Relaxed structures: Sc5Co

Films of Sc5Co were cut with (100) or (110) faces. Each has the bulk's composition, and bare surfaces. The in-plane lattice was held at the bulk's, and all atoms relaxed.

The (110) surface of Sc5Co (C2/m), 12.4 Å film, relaxed in r2SCAN:
24
Lattice="7.6827 -0.0124 0 -2.0606 5.3954 0 0 0 24.5488" pbc="T T F"
Sc 4.996 0.582 6.508
Sc 0.155 4.033 6.728
Sc 0.299 0.889 7.763
Co 3.342 0.491 7.931
Sc 2.474 2.965 8.526
Sc 5.515 3.14 8.627
Sc 5.416 0.249 9.557
Sc 0.249 5.185 9.899
Co 3.863 2.087 10.552
Sc 0.051 2.01 10.735
Sc 5.372 4.134 11.644
Sc 2.425 3.72 11.911
Sc 5.25 1.28 12.638
Sc 2.302 0.866 12.905
Sc -0.059 3.002 13.813
Co 3.811 2.913 13.997
Sc 5.365 5.211 14.65
Sc 2.259 4.751 14.992
Sc 2.159 1.86 15.922
Sc 5.2 2.035 16.022
Co 4.333 4.509 16.618
Sc -0.307 4.123 16.786
Sc -0.163 0.98 17.821
Sc 2.678 4.418 18.041

The (110) surface of Sc5Co (C2/m), 12.4 Å film, relaxed in PBEsol:
24
Lattice="7.5212 -0.0002 0 -2.0089 5.3221 0 0 0 24.5488" pbc="T T F"
Sc 4.98 0.663 6.525
Sc 0.258 4.055 6.678
Sc 0.39 0.948 7.789
Co 3.312 0.56 7.961
Sc 2.483 3.012 8.495
Sc 5.526 3.172 8.606
Sc 5.392 0.287 9.554
Sc 0.329 5.188 9.954
Co 3.907 2.182 10.418
Sc 0.077 2.044 10.744
Sc 5.361 4.162 11.57
Sc 2.466 3.602 11.958
Sc 5.055 1.345 12.591
Sc 2.16 0.785 12.979
Sc -0.077 2.903 13.805
Co 3.614 2.765 14.131
Sc 5.183 5.081 14.595
Sc 2.129 4.66 14.995
Sc 1.995 1.775 15.943
Sc 5.038 1.935 16.054
Co 4.209 4.387 16.588
Sc -0.39 3.999 16.759
Sc -0.258 0.892 17.87
Sc 2.541 4.284 18.024
